Relaxed structures: MgIn8

In MgIn8, every In atom was replaced by Al, Zn or Sn. Each began in the structure of MgIn8, and the atoms and the lattice relaxed within its symmetry.

MgIn8 (I4/mmm), relaxed in PBEsol (our DFT code):
{"group": "I4/mmm", "cell": {"a": 9.492, "c": 4.983}, "sites": [["In", "8h", 0.1658, 0.1658, 0.5], ["In", "8i", 0, 0.3329, 0], ["Mg", "2a", 0, 0, 0]]}

MgIn8 (I4/mmm), relaxed in N12 (VASP):
{"group": "I4/mmm", "cell": {"a": 9.525, "c": 4.956}, "sites": [["In", "8h", 0.1652, 0.1652, 0.5], ["In", "8i", 0, 0.3325, 0], ["Mg", "2a", 0, 0, 0]]}

MgIn8 (I4/mmm), relaxed in PBEsol+D3(BJ) (VASP):
{"group": "I4/mmm", "cell": {"a": 9.331, "c": 4.898}, "sites": [["In", "8h", 0.1655, 0.1655, 0.5], ["In", "8i", 0, 0.3325, 0], ["Mg", "2a", 0, 0, 0]]}

MgIn8 (I4/mmm), relaxed in HSE12s (our DFT code):
{"group": "I4/mmm", "cell": {"a": 9.601, "c": 5.061}, "sites": [["In", "8h", 0.1657, 0.1657, 0.5], ["In", "8i", 0, 0.3328, 0], ["Mg", "2a", 0, 0, 0]]}

MgIn8 (I4/mmm), relaxed in LDA (CP2K):
{"group": "I4/mmm", "cell": {"a": 9.397, "c": 4.966}, "sites": [["In", "8h", 0.1662, 0.1662, 0.5], ["In", "8i", 0, 0.3334, 0], ["Mg", "2a", 0, 0, 0]]}

MgAl8 (I4/mmm), relaxed in N12 (VASP):
{"group": "I4/mmm", "cell": {"a": 8.569, "c": 4.053}, "sites": [["Al", "8h", 0.1707, 0.1707, 0.5], ["Al", "8i", 0, 0.3372, 0], ["Mg", "2a", 0, 0, 0]]}

MgAl8 (I4/mmm), relaxed in PBEsol+D3(BJ) (VASP):
{"group": "I4/mmm", "cell": {"a": 8.502, "c": 4.013}, "sites": [["Al", "8h", 0.1693, 0.1693, 0.5], ["Al", "8i", 0, 0.3355, 0], ["Mg", "2a", 0, 0, 0]]}

MgAl8 (I4/mmm), relaxed in r2SCAN (our DFT code):
{"group": "I4/mmm", "cell": {"a": 8.579, "c": 4.049}, "sites": [["Al", "8h", 0.1697, 0.1697, 0.5], ["Al", "8i", 0, 0.3359, 0], ["Mg", "2a", 0, 0, 0]]}

MgAl8 (I4/mmm), relaxed in HSE12s (our DFT code):
{"group": "I4/mmm", "cell": {"a": 8.622, "c": 4.082}, "sites": [["Al", "8h", 0.1696, 0.1696, 0.5], ["Al", "8i", 0, 0.3361, 0], ["Mg", "2a", 0, 0, 0]]}

MgAl8 (I4/mmm), relaxed in HSE06 (our DFT code):
{"group": "I4/mmm", "cell": {"a": 8.629, "c": 4.086}, "sites": [["Al", "8h", 0.1696, 0.1696, 0.5], ["Al", "8i", 0, 0.3361, 0], ["Mg", "2a", 0, 0, 0]]}

MgAl8 (I4/mmm), relaxed in LDA (CP2K):
{"group": "I4/mmm", "cell": {"a": 8.536, "c": 4.025}, "sites": [["Al", "8h", 0.1706, 0.1706, 0.5], ["Al", "8i", 0, 0.3368, 0], ["Mg", "2a", 0, 0, 0]]}

MgZn8 (I4/mmm), relaxed in PBEsol (our DFT code):
{"group": "I4/mmm", "cell": {"a": 8.301, "c": 3.845}, "sites": [["Mg", "2a", 0, 0, 0], ["Zn", "8h", 0.1721, 0.1721, 0.5], ["Zn", "8i", 0, 0.3382, 0]]}

MgZn8 (I4/mmm), relaxed in N12 (VASP):
{"group": "I4/mmm", "cell": {"a": 8.372, "c": 3.864}, "sites": [["Mg", "2a", 0, 0, 0], ["Zn", "8h", 0.1718, 0.1718, 0.5], ["Zn", "8i", 0, 0.3381, 0]]}

MgZn8 (I4/mmm), relaxed in PBEsol+D3(BJ) (VASP):
{"group": "I4/mmm", "cell": {"a": 8.162, "c": 3.784}, "sites": [["Mg", "2a", 0, 0, 0], ["Zn", "8h", 0.1714, 0.1714, 0.5], ["Zn", "8i", 0, 0.3376, 0]]}

MgZn8 (I4/mmm), relaxed in r2SCAN (our DFT code):
{"group": "I4/mmm", "cell": {"a": 8.33, "c": 3.859}, "sites": [["Mg", "2a", 0, 0, 0], ["Zn", "8h", 0.1722, 0.1722, 0.5], ["Zn", "8i", 0, 0.3384, 0]]}

MgZn8 (I4/mmm), relaxed in HSE12s (our DFT code):
{"group": "I4/mmm", "cell": {"a": 8.551, "c": 3.944}, "sites": [["Mg", "2a", 0, 0, 0], ["Zn", "8h", 0.1712, 0.1712, 0.5], ["Zn", "8i", 0, 0.3377, 0]]}

MgZn8 (I4/mmm), relaxed in HSE06 (our DFT code):
{"group": "I4/mmm", "cell": {"a": 8.504, "c": 3.923}, "sites": [["Mg", "2a", 0, 0, 0], ["Zn", "8h", 0.1713, 0.1713, 0.5], ["Zn", "8i", 0, 0.3378, 0]]}

MgZn8 (I4/mmm), relaxed in LDA (CP2K):
{"group": "I4/mmm", "cell": {"a": 8.206, "c": 3.82}, "sites": [["Mg", "2a", 0, 0, 0], ["Zn", "8h", 0.1732, 0.1732, 0.5], ["Zn", "8i", 0, 0.339, 0]]}

MgSn8 (I4/mmm), relaxed in N12 (VASP):
{"group": "I4/mmm", "cell": {"a": 10.368, "c": 4.253}, "sites": [["Mg", "2a", 0, 0, 0], ["Sn", "8h", 0.1634, 0.1634, 0.5], ["Sn", "8i", 0, 0.3297, 0]]}

MgSn8 (I4/mmm), relaxed in PBEsol+D3(BJ) (VASP):
{"group": "I4/mmm", "cell": {"a": 10.288, "c": 4.184}, "sites": [["Mg", "2a", 0, 0, 0], ["Sn", "8h", 0.1628, 0.1628, 0.5], ["Sn", "8i", 0, 0.3299, 0]]}

MgSn8 (I4/mmm), relaxed in r2SCAN (our DFT code):
{"group": "I4/mmm", "cell": {"a": 10.516, "c": 4.305}, "sites": [["Mg", "2a", 0, 0, 0], ["Sn", "8h", 0.1604, 0.1604, 0.5], ["Sn", "8i", 0, 0.3267, 0]]}

MgSn8 (I4/mmm), relaxed in HSE12s (our DFT code):
{"group": "I4/mmm", "cell": {"a": 10.506, "c": 4.296}, "sites": [["Mg", "2a", 0, 0, 0], ["Sn", "8h", 0.1625, 0.1625, 0.5], ["Sn", "8i", 0, 0.3287, 0]]}

MgSn8 (I4/mmm), relaxed in HSE06 (our DFT code):
{"group": "I4/mmm", "cell": {"a": 10.506, "c": 4.302}, "sites": [["Mg", "2a", 0, 0, 0], ["Sn", "8h", 0.1625, 0.1625, 0.5], ["Sn", "8i", 0, 0.3287, 0]]}

MgSn8 (I4/mmm), relaxed in LDA (CP2K):
{"group": "I4/mmm", "cell": {"a": 10.363, "c": 4.239}, "sites": [["Mg", "2a", 0, 0, 0], ["Sn", "8h", 0.1635, 0.1635, 0.5], ["Sn", "8i", 0, 0.3296, 0]]}

MgSn8 (I4/mmm), held on the lattice of MgIn8, relaxed in PBEsol (our DFT code):
{"group": "I4/mmm", "cell": {"a": 9.492, "c": 4.983}, "sites": [["Mg", "2a", 0, 0, 0], ["Sn", "8h", 0.1637, 0.1637, 0.5], ["Sn", "8i", 0, 0.328, 0]]}

MgSn8 (I4/mmm), held on the lattice of MgIn8, relaxed in N12 (VASP):
{"group": "I4/mmm", "cell": {"a": 9.525, "c": 4.955}, "sites": [["Mg", "2a", 0, 0, 0], ["Sn", "8h", 0.1636, 0.1636, 0.5], ["Sn", "8i", 0, 0.328, 0]]}

MgSn8 (I4/mmm), held on the lattice of MgIn8, relaxed in PBEsol+D3(BJ) (VASP):
{"group": "I4/mmm", "cell": {"a": 9.332, "c": 4.898}, "sites": [["Mg", "2a", 0, 0, 0], ["Sn", "8h", 0.1637, 0.1637, 0.5], ["Sn", "8i", 0, 0.328, 0]]}

MgSn8 (I4/mmm), held on the lattice of MgIn8, relaxed in r2SCAN (our DFT code):
{"group": "I4/mmm", "cell": {"a": 9.551, "c": 5.034}, "sites": [["Mg", "2a", 0, 0, 0], ["Sn", "8h", 0.1628, 0.1628, 0.5], ["Sn", "8i", 0, 0.327, 0]]}

MgSn8 (I4/mmm), held on the lattice of MgIn8, relaxed in HSE12s (our DFT code):
{"group": "I4/mmm", "cell": {"a": 9.601, "c": 5.061}, "sites": [["Mg", "2a", 0, 0, 0], ["Sn", "8h", 0.1634, 0.1634, 0.5], ["Sn", "8i", 0, 0.3276, 0]]}

MgSn8 (I4/mmm), held on the lattice of MgIn8, relaxed in HSE06 (our DFT code):
{"group": "I4/mmm", "cell": {"a": 9.605, "c": 5.059}, "sites": [["Mg", "2a", 0, 0, 0], ["Sn", "8h", 0.1634, 0.1634, 0.5], ["Sn", "8i", 0, 0.3274, 0]]}

MgSn8 (I4/mmm), held on the lattice of MgIn8, relaxed in LDA (CP2K):
{"group": "I4/mmm", "cell": {"a": 9.397, "c": 4.965}, "sites": [["Mg", "2a", 0, 0, 0], ["Sn", "8h", 0.1638, 0.1638, 0.5], ["Sn", "8i", 0, 0.3285, 0]]}
